Crystal record: Bi5SbS2Te7 (Cm)

The starting structure is that of Bi2Te3 (R-3m), with 1/6 of the Bi replaced by Sb and 2/9 of the Te replaced by S in one ordered arrangement.

How was it computed?
The geometry is from r2SCAN+D3(BJ) (our DFT code, 500 eV cutoff) under symmetry constraints. Single-point runs followed with the hybrid HSE06+D3(BJ) (our DFT code).

Computing times, on virtual CPUs of a shared AMD EPYC server
Method | k-points | One run
r2SCAN+D3(BJ) (our DFT code) | 6×6×6 | 2.2 min on 8 CPUs
r2SCAN+D3(BJ) (VASP) | 6×6×6 | not given
r2SCAN+rVV10 (VASP) | 6×6×6 | not given
HSE06+D3(BJ) (our DFT code) | 4×4×4 | 2.2 min on 8 CPUs
HISS (our DFT code) | 4×4×4 | 2.1 min on 8 CPUs
One run is the wall time to compute the 15-atom cell from scratch, at fixed geometry with those k-points, plus any analysis of its bands, orbitals and charges, which differs between methods. Semilocal runs correct the energies, forces and stresses of HSE06+D3(BJ) (our DFT code) and HISS (our DFT code) for a coarse k-mesh, and a single run's time leaves them out.

Spin-orbit coupling is left out of the properties listed below, though the crystal holds Bi, Sb and Te. The formation energy's elemental references include the S8 molecule. The HSE06+D3(BJ) k-mesh is coarse, which can put its gap about 0.05 eV off.

Where are the atoms?
data_Bi5SbS2Te7
_symmetry_space_group_name_H-M 'Cm'
_symmetry_Int_Tables_number 8
_cell_length_a 20.877
_cell_length_b 4.287
_cell_length_c 14.106
_cell_angle_alpha 90
_cell_angle_beta 128.81
_cell_angle_gamma 90
loop_
_atom_site_label
_atom_site_fract_x
_atom_site_fract_y
_atom_site_fract_z
S1 0.6349 0 0.5942
S2 0.3627 0 0.396
Sb1 0.1379 0 0.4786
Te1 0.9573 0 0.2861
Te2 0.9985 0 0.9995
Te3 0.7197 0 0.074
Te4 0.6625 0 0.34
Te5 0.2804 0 0.9276
Te6 0.3368 0 0.6623
Te7 0.0485 0 0.7217
Bi1 0.1993 0 0.2055
Bi2 0.4677 0 0.141
Bi3 0.8624 0 0.5204
Bi4 0.5328 0 0.8599
Bi5 0.7984 0 0.7933

What is known of its stability?
At 0 K, the machine-learned potential MACE-MPA-0+D3(BJ) finds no imaginary vibration in a supercell of 60 atoms.

What does the calculation predict?
Property | Method and value
Band gap (eV) | r2SCAN+D3(BJ) gives 0.77, HSE06+D3(BJ) gives 0.97
Formation energy (eV/atom) | r2SCAN+D3(BJ) gives −0.265
Volume per atom (Å³) | r2SCAN+D3(BJ) gives 32.79
Harmonic-mean electron mass (m_e) | r2SCAN+D3(BJ) gives 0.246, HSE06+D3(BJ) gives 0.233

In r2SCAN+D3(BJ) the gap is nearly direct; the valence edge is mainly Te p; the conduction edge is mainly Bi p and Sb p. rVV10 in our DFT code disagrees on the band gap, giving 0.39 eV. LDA in the program VASP disagrees on the band gap, giving 0.47 eV.